Relaxed structures: LaBrClI

Shear strain was applied to LaBrClI between [100] and [010]. The strain is the decrease of the right angle between them, in hundredths of a radian. Indices refer to the conventional cell of the ordered crystal (Pm). Only the atoms relaxed in the strained cells.

LaBrClI (Pm), relaxed in HSE06:
{"group": "Pm", "cell": {"a": 7.726, "b": 4.511, "c": 8.251, "beta": 115.72}, "sites": [["Br", "1a", 0.3967, 0, 0.6002], ["Br", "1a", 0.8919, 0, 0.309], ["Cl", "1b", 0.0793, 0.5, 0.6663], ["Cl", "1b", 0.6016, 0.5, 0.4274], ["I", "1a", 0.2414, 0, 0.0754], ["I", "1b", 0.781, 0.5, 0.9261], ["La", "1a", 0.8299, 0, 0.6563], ["La", "1b", 0.1782, 0.5, 0.3393]]}

LaBrClI (Pm), relaxed in PBEsol:
{"group": "Pm", "cell": {"a": 7.561, "b": 4.463, "c": 8.101, "beta": 115.95}, "sites": [["Br", "1a", 0.398, 0, 0.6041], ["Br", "1a", 0.8862, 0, 0.3056], ["Cl", "1b", 0.0846, 0.5, 0.6683], ["Cl", "1b", 0.6007, 0.5, 0.4248], ["I", "1a", 0.2427, 0, 0.0728], ["I", "1b", 0.7789, 0.5, 0.9277], ["La", "1a", 0.8319, 0, 0.6575], ["La", "1b", 0.177, 0.5, 0.3393]]}

LaBrClI (Pm), relaxed in r2SCAN:
{"group": "Pm", "cell": {"a": 7.672, "b": 4.531, "c": 8.238, "beta": 115.25}, "sites": [["Br", "1a", 0.3952, 0, 0.6005], ["Br", "1a", 0.8904, 0, 0.3091], ["Cl", "1b", 0.0808, 0.5, 0.6667], ["Cl", "1b", 0.6023, 0.5, 0.4267], ["I", "1a", 0.2455, 0, 0.0733], ["I", "1b", 0.777, 0.5, 0.9274], ["La", "1a", 0.8302, 0, 0.6577], ["La", "1b", 0.1786, 0.5, 0.3385]]}

LaBrClI (Pm), relaxed in r2SCAN+SOC:
{"group": "Pm", "cell": {"a": 7.676, "b": 4.528, "c": 8.243, "beta": 115.22}, "sites": [["Br", "1a", 0.3952, 0, 0.6006], ["Br", "1a", 0.8905, 0, 0.3091], ["Cl", "1b", 0.0807, 0.5, 0.6667], ["Cl", "1b", 0.6023, 0.5, 0.4267], ["I", "1a", 0.2457, 0, 0.0735], ["I", "1b", 0.777, 0.5, 0.9273], ["La", "1a", 0.8299, 0, 0.6574], ["La", "1b", 0.1788, 0.5, 0.3387]]}

LaBrClI (Pm), +1.12% shear strain between [100] and [010], relaxed in HSE06:
8
Lattice="7.727 0.0428 0.0224 0.0255 4.51 0.0001 -3.6009 -0.0201 7.4249" pbc="T T T"
I 1.601 1.123 0.566
Br 5.786 1.167 2.314
La 0.175 3.383 2.523
Cl 3.129 3.395 3.187
Br 0.91 1.135 4.466
La 4.056 1.15 4.891
Cl -1.768 3.37 4.949
I 2.719 3.407 6.894

LaBrClI (Pm), +1.12% shear strain between [100] and [010], relaxed in PBEsol:
8
Lattice="7.5614 0.0423 -0.0003 0.025 4.4629 0 -3.5454 -0.0198 7.2839" pbc="T T T"
I 1.584 1.112 0.53
Br 5.624 1.155 2.226
La 0.154 3.348 2.471
Cl 3.054 3.361 3.094
Br 0.874 1.122 4.4
La 3.965 1.138 4.789
Cl -1.711 3.334 4.868
I 2.619 3.371 6.757

LaBrClI (Pm), +1.12% shear strain between [100] and [010], relaxed in r2SCAN:
8
Lattice="7.6745 0.043 0.0445 0.0254 4.528 0.0001 -3.5552 -0.0201 7.4351" pbc="T T T"
I 1.63 1.129 0.557
Br 5.742 1.171 2.339
La 0.187 3.396 2.525
Cl 3.124 3.409 3.2
Br 0.904 1.14 4.482
La 4.038 1.156 4.926
Cl -1.732 3.384 4.961
I 2.685 3.42 6.93

LaBrClI (Pm), +1.12% shear strain between [100] and [010], relaxed in r2SCAN+SOC:
8
Lattice="7.677 0.043 0.045 0.0254 4.5278 0.0001 -3.5559 -0.0201 7.4376" pbc="T T T"
I 1.631 1.129 0.558
Br 5.744 1.171 2.34
La 0.188 3.396 2.527
Cl 3.125 3.409 3.201
Br 0.905 1.139 4.485
La 4.039 1.155 4.927
Cl -1.733 3.384 4.962
I 2.687 3.42 6.932

LaBrClI (Pm), +2.25% shear strain between [100] and [010], relaxed in HSE06:
8
Lattice="7.727 0.0859 0.0224 0.0513 4.51 0.0001 -3.6009 -0.0403 7.4249" pbc="T T T"
I 1.607 1.119 0.565
Br 5.793 1.207 2.315
La 0.195 3.384 2.523
Cl 3.147 3.407 3.187
Br 0.917 1.143 4.466
La 4.062 1.174 4.891
Cl -1.749 3.357 4.949
I 2.738 3.431 6.894

LaBrClI (Pm), +2.25% shear strain between [100] and [010], relaxed in PBEsol:
8
Lattice="7.5614 0.085 -0.0003 0.0502 4.4629 0 -3.5454 -0.0399 7.2839" pbc="T T T"
I 1.59 1.108 0.529
Br 5.631 1.196 2.226
La 0.174 3.348 2.471
Cl 3.073 3.375 3.094
Br 0.881 1.129 4.4
La 3.971 1.161 4.789
Cl -1.693 3.32 4.868
I 2.638 3.395 6.758

LaBrClI (Pm), +2.25% shear strain between [100] and [010], relaxed in r2SCAN:
8
Lattice="7.6745 0.0863 0.0445 0.051 4.528 0.0003 -3.5552 -0.0405 7.4351" pbc="T T T"
I 1.637 1.125 0.556
Br 5.748 1.21 2.339
La 0.207 3.396 2.525
Cl 3.143 3.422 3.2
Br 0.911 1.147 4.482
La 4.044 1.179 4.927
Cl -1.713 3.372 4.961
I 2.704 3.444 6.93

LaBrClI (Pm), +2.25% shear strain between [100] and [010], relaxed in r2SCAN+SOC:
8
Lattice="7.677 0.0863 0.045 0.051 4.5278 0.0003 -3.5559 -0.0405 7.4376" pbc="T T T"
I 1.638 1.125 0.557
Br 5.75 1.21 2.34
La 0.208 3.396 2.527
Cl 3.144 3.422 3.2
Br 0.911 1.147 4.485
La 4.045 1.179 4.927
Cl -1.714 3.372 4.962
I 2.706 3.444 6.932

LaBrClI (Pm), +3.38% shear strain between [100] and [010], relaxed in HSE06:
8
Lattice="7.727 0.1291 0.0224 0.0771 4.51 0.0002 -3.6009 -0.0605 7.4249" pbc="T T T"
I 1.614 1.115 0.564
Br 5.8 1.246 2.315
La 0.215 3.384 2.522
Cl 3.165 3.42 3.186
Br 0.924 1.151 4.466
La 4.067 1.197 4.892
Cl -1.73 3.345 4.949
I 2.757 3.456 6.895

LaBrClI (Pm), +3.38% shear strain between [100] and [010], relaxed in PBEsol:
8
Lattice="7.5614 0.1278 -0.0003 0.0754 4.4629 0 -3.5454 -0.0599 7.2839" pbc="T T T"
I 1.597 1.104 0.528
Br 5.638 1.236 2.227
La 0.194 3.348 2.47
Cl 3.091 3.389 3.093
Br 0.888 1.136 4.4
La 3.976 1.184 4.79
Cl -1.674 3.307 4.867
I 2.657 3.419 6.759

LaBrClI (Pm), +3.38% shear strain between [100] and [010], relaxed in r2SCAN:
8
Lattice="7.6745 0.1296 0.0445 0.0766 4.528 0.0004 -3.5552 -0.0608 7.4351" pbc="T T T"
I 1.644 1.122 0.555
Br 5.755 1.249 2.34
La 0.227 3.396 2.524
Cl 3.161 3.435 3.199
Br 0.918 1.155 4.483
La 4.05 1.203 4.928
Cl -1.694 3.36 4.961
I 2.723 3.468 6.931

LaBrClI (Pm), +3.38% shear strain between [100] and [010], relaxed in r2SCAN+SOC:
8
Lattice="7.677 0.1296 0.045 0.0766 4.5278 0.0004 -3.5559 -0.0608 7.4376" pbc="T T T"
I 1.645 1.122 0.556
Br 5.757 1.249 2.341
La 0.228 3.396 2.526
Cl 3.162 3.435 3.2
Br 0.918 1.155 4.485
La 4.051 1.203 4.928
Cl -1.695 3.36 4.962
I 2.725 3.468 6.934
